Relaxed structures: Li4Cl3Br

One point defect at a time was put into Li4Cl3Br: Li vacancy (next to 6 Cl); Cl-on-Br antisite. The perfect cell has 32 atoms. Its lattice was held, and the atoms relaxed.

A neutral Li vacancy (next to 6 Cl) in Li4Cl3Br (R-3m), 32-atom cell, spin-polarized, relaxed in PBE (GPAW):
{"group": "R3m", "cell": {"a": 7.412, "c": 36.263}, "sites": [["Br", "3a", 0, 0, 0.0008], ["Br", "9b", 0.167, 0.3341, 0.3328], ["Cl", "3a", 0, 0, 0.2473], ["Cl", "3a", 0, 0, 0.5008], ["Cl", "3a", 0, 0, 0.752], ["Cl", "9b", 0.0102, 0.5051, 0.501], ["Cl", "9b", 0.1667, 0.3334, 0.5818], ["Cl", "9b", 0.172, 0.344, 0.0852], ["Li", "3a", 0, 0, 0.3845], ["Li", "3a", 0, 0, 0.6158], ["Li", "3a", 0, 0, 0.8701], ["Li", "9b", 0.0012, 0.5006, 0.6163], ["Li", "9b", 0.0131, 0.5066, 0.8685], ["Li", "9b", 0.1668, 0.3337, 0.4615], ["Li", "9b", 0.1727, 0.3454, 0.7205]]}

A neutral Cl-on-Br antisite in Li4Cl3Br (R-3m), 32-atom cell, relaxed in PBE (GPAW):
{"group": "R-3m", "cell": {"a": 7.412, "c": 36.263}, "sites": [["Br", "9e", 0, 0.5, 0], ["Cl", "3a", 0, 0, 0], ["Cl", "3b", 0, 0, 0.5], ["Cl", "6c", 0, 0, 0.248], ["Cl", "9d", 0, 0.5, 0.5], ["Cl", "18h", 0.0018, 0.5009, 0.7515], ["Li", "6c", 0, 0, 0.1262], ["Li", "6c", 0, 0, 0.3786], ["Li", "18h", 0.0031, 0.5015, 0.8743], ["Li", "18h", 0.009, 0.5045, 0.6229]]}
